Relaxed structures: MnFe2Co4Ni5

Hydrostatic pressure was applied to MnFe2Co4Ni5. The atoms and the lattice relaxed at each pressure.

MnFe2Co4Ni5 (Pmmm), spin-polarized, relaxed in r2SCAN+rVV10:
{"group": "Pmmm", "cell": {"a": 3.462, "b": 3.605, "c": 10.519}, "sites": [["Co", "1b", 0.5, 0, 0], ["Co", "1h", 0.5, 0.5, 0.5], ["Co", "2r", 0, 0.5, 0.3291], ["Fe", "2q", 0, 0, 0.1645], ["Mn", "1c", 0, 0, 0.5], ["Ni", "1e", 0, 0.5, 0], ["Ni", "2s", 0.5, 0, 0.327], ["Ni", "2t", 0.5, 0.5, 0.1645]]}

MnFe2Co4Ni5 (Pmmm), at 4 GPa, spin-polarized, relaxed in PBEsol:
{"group": "Pmmm", "cell": {"a": 3.469, "b": 3.476, "c": 10.308}, "sites": [["Co", "1e", 0, 0.5, 0], ["Co", "1h", 0.5, 0.5, 0.5], ["Co", "2s", 0.5, 0, 0.3341], ["Fe", "2q", 0, 0, 0.1674], ["Mn", "1c", 0, 0, 0.5], ["Ni", "1b", 0.5, 0, 0], ["Ni", "2r", 0, 0.5, 0.3326], ["Ni", "2t", 0.5, 0.5, 0.166]]}

MnFe2Co4Ni5 (Pmmm), at 4 GPa, spin-polarized, relaxed in r2SCAN+rVV10:
{"group": "Pmmm", "cell": {"a": 3.453, "b": 3.581, "c": 10.406}, "sites": [["Co", "1b", 0.5, 0, 0], ["Co", "1h", 0.5, 0.5, 0.5], ["Co", "2r", 0, 0.5, 0.3294], ["Fe", "2q", 0, 0, 0.1649], ["Mn", "1c", 0, 0, 0.5], ["Ni", "1e", 0, 0.5, 0], ["Ni", "2s", 0.5, 0, 0.3275], ["Ni", "2t", 0.5, 0.5, 0.1647]]}

MnFe2Co4Ni5 (Pmmm), at 8 GPa, spin-polarized, relaxed in PBEsol:
{"group": "Pmmm", "cell": {"a": 3.449, "b": 3.459, "c": 10.248}, "sites": [["Co", "1e", 0, 0.5, 0], ["Co", "1h", 0.5, 0.5, 0.5], ["Co", "2s", 0.5, 0, 0.3345], ["Fe", "2q", 0, 0, 0.1674], ["Mn", "1c", 0, 0, 0.5], ["Ni", "1b", 0.5, 0, 0], ["Ni", "2r", 0, 0.5, 0.3331], ["Ni", "2t", 0.5, 0.5, 0.1662]]}

MnFe2Co4Ni5 (Pmmm), at 8 GPa, spin-polarized, relaxed in r2SCAN+rVV10 (doubtful):
{"group": "Pmmm", "cell": {"a": 3.445, "b": 3.557, "c": 10.31}, "sites": [["Co", "1b", 0.5, 0, 0], ["Co", "1h", 0.5, 0.5, 0.5], ["Co", "2r", 0, 0.5, 0.3296], ["Fe", "2q", 0, 0, 0.1653], ["Mn", "1c", 0, 0, 0.5], ["Ni", "1e", 0, 0.5, 0], ["Ni", "2s", 0.5, 0, 0.328], ["Ni", "2t", 0.5, 0.5, 0.1648]]}

MnFe2Co4Ni5 (Pmmm), at 12 GPa, spin-polarized, relaxed in PBEsol:
{"group": "Pmmm", "cell": {"a": 3.431, "b": 3.442, "c": 10.194}, "sites": [["Co", "1e", 0, 0.5, 0], ["Co", "1h", 0.5, 0.5, 0.5], ["Co", "2s", 0.5, 0, 0.3347], ["Fe", "2q", 0, 0, 0.1674], ["Mn", "1c", 0, 0, 0.5], ["Ni", "1b", 0.5, 0, 0], ["Ni", "2r", 0, 0.5, 0.3333], ["Ni", "2t", 0.5, 0.5, 0.1663]]}

MnFe2Co4Ni5 (Pmmm), at 12 GPa, spin-polarized, relaxed in r2SCAN+rVV10 (doubtful):
{"group": "Pmmm", "cell": {"a": 3.444, "b": 3.53, "c": 10.214}, "sites": [["Co", "1b", 0.5, 0, 0], ["Co", "1h", 0.5, 0.5, 0.5], ["Co", "2r", 0, 0.5, 0.3297], ["Fe", "2q", 0, 0, 0.1656], ["Mn", "1c", 0, 0, 0.5], ["Ni", "1e", 0, 0.5, 0], ["Ni", "2s", 0.5, 0, 0.3285], ["Ni", "2t", 0.5, 0.5, 0.1649]]}
